Crystal record: Sn4PbSeTe4 (Cm)

Sn4PbSeTe4 was built from Pb5SeTe4 (C2/m; itself made from PbTe by substitution) by replacing 80% of the Pb by Sn in an ordered pattern.

Method
We optimised the atoms and lattice with plane-wave r2SCAN in our DFT code, keeping the symmetry. For comparison we relaxed it with PBEsol (our DFT code) and the machine-learned potential PET-OMat-S.

Computing times, on virtual CPUs of a shared AMD EPYC server
Method | k-points | One run
r2SCAN (our DFT code) | 6×6×6 | 3.1 min on 2 CPUs
PBEsol (our DFT code) | 6×6×6 | 2.7 min on 1 CPU
r2SCAN+rVV10 (VASP) | 6×6×6 | not given
HSE06 (our DFT code) | 4×4×4 | 2 min on 4 CPUs
revPBE0 (our DFT code) | 4×4×4 | 2.7 min on 4 CPUs
PET-OMat-S | n/a | under 1 s on 1 CPU
One run is the wall time to compute the 10-atom cell from scratch, at fixed geometry with those k-points, plus any analysis of its bands, orbitals and charges, which differs between methods. Semilocal runs correct the energies, forces and stresses of HSE06 (our DFT code) and revPBE0 (our DFT code) for a coarse k-mesh, and a single run's time leaves them out.

Spin-orbit coupling is left out of the properties listed below, though the crystal holds Pb and Te.

Properties
Property | Method and value
Band gap (eV) | r2SCAN gives 0.35
Formation energy (eV/atom) | r2SCAN gives −0.340, PBEsol gives −0.334, PET-OMat-S gives −0.346
Volume per atom (Å³) | r2SCAN gives 32.42, PBEsol gives 30.53, PET-OMat-S gives 32.66
Bulk modulus (GPa) | PBEsol gives 46, PET-OMat-S gives 28

In r2SCAN the gap is direct; the valence edge is mainly Te p and Sn s; the conduction edge is mainly Sn p. revPBE0 typically makes a semiconductor's gap 0.6 eV too wide. The hybrid revPBE0 in our DFT code disagrees on the band gap, giving 1.15 eV. GAM in the program VASP disagrees on the volume per atom, giving 38.71 Å³.

Stability
The polar vibrations of monochalcogenides of Ge, Sn or Pb are sensitive to the pseudopotential, the basis and, with a narrow gap or none, the k-mesh. Under one functional, two programs can differ on them by tens of cm⁻¹, and even on whether the cell is stable, so a difference between methods needn't come from the functional. At 0 K, r2SCAN finds no imaginary vibration at the zone centre. Its r2SCAN energy of mixing from Pb5SeTe4 and Sn5SeTe4 in the C2/m structure is −4 meV/atom.

Structure
The crystal is monoclinic, Cm (No. 8), with a = 15.202 Å, b = 4.473 Å, c = 10.941 Å, β = 119.4°. Its sites are Se 2a (0.5122, 0, 0.0136); Te 2a (0.3139, 0, 0.2014), 2a (0.9039, 0, 0.5973), 2a (0.1109, 0, 0.4052), 2a (0.7079, 0, 0.8046); Sn 2a (0.4911, 0, 0.4980), 2a (0.6846, 0, 0.2837), 2a (0.2921, 0, 0.6966), 2a (0.8964, 0, 0.0932); Pb 2a (0.0869, 0, 0.9064).